Crystal record: Lu2Ni3Si5 (Ibam)

The starting structure is Materials Project mp-1105977.

VASP relaxed the atoms and the lattice in PBE, with PBE PAW potentials (Si, Ni_pv, Lu_3), a 520 eV cutoff, Gaussian smearing of 0.1 eV and 5×5×5 k-points along the computed cell's own vectors. The spins are collinear and spin–orbit coupling is left out, so no moment has an orbital part. An atom's moment is the part within a sphere round it, so the atoms' moments needn't add up to the cell's.

Computing times, on virtual CPUs of a shared Intel Xeon server
Method | k-points | Work | Runs | Total CPU time
PBE (VASP) | 5×5×5 | 1 cell of 20 atoms, relaxed | 4 | 6.9 h
A total includes any relaxation, mostly from another method's geometry, and further runs for band edges, spin states, other properties or references, whose cells and meshes can differ.

The PBE formation energy is against the pure elements, each relaxed by the same method, and has no fitted corrections. In a test on known compounds, such values lay typically 0.05 eV per atom from measured enthalpies, and over 0.18 in one case of ten. It doesn't show whether the crystal is stable against other compounds.

The crystal is orthorhombic, Ibam (No. 72), with a = 9.586 Å, b = 10.956 Å, c = 5.573 Å. These and the sites are of the conventional cell, and the computed one has 20 atoms.

Element | Site | Position | Spin moment in PBE (μB)
Si | 4b | 0, 1/2, 1/4 | 0.00
Si | 8g | 0, 0.2332, 1/4 | 0.00
Si | 8j | 0.3463, 0.3931, 0 | 0.00
Ni | 4a | 0, 0, 1/4 | 0.00
Ni | 8j | 0.1150, 0.3651, 0 | 0.00
Lu | 8j | 0.2646, 0.1318, 0 | 0.00

Property | Method and value
Net spin moment of the 20-atom cell | PBE gives 0.00 μB
Formation energy | PBE gives −0.756 eV/atom
Volume | PBE gives 14.63 Å³ per atom

In PBE the state given has no atom with a moment of 0.1 μB or more, and no gap or one of under 0.1 eV. Its spins started with sizes of 1.5 μB on Ni. The crystal was first relaxed from a start with parallel spins, and two other patterns of signs were then tried at that geometry. Both ended with much the same moments as the first. An order that wasn't tried may lie lower. The relaxation kept the symmetry of the atoms and their starting spins. Any distortions of under 0.02 Å were then averaged out.

The measured lattice constant c is 5.512 Å (quoted by Samsel-Czekała et al., 2014), while PBE gives 5.573 Å. The measured lattice constant a is 9.604 Å (quoted by Samsel-Czekała et al., 2014), while PBE gives 9.586 Å. The measured lattice constant b is 11.014 Å (quoted by Samsel-Czekała et al., 2014), while PBE gives 10.956 Å.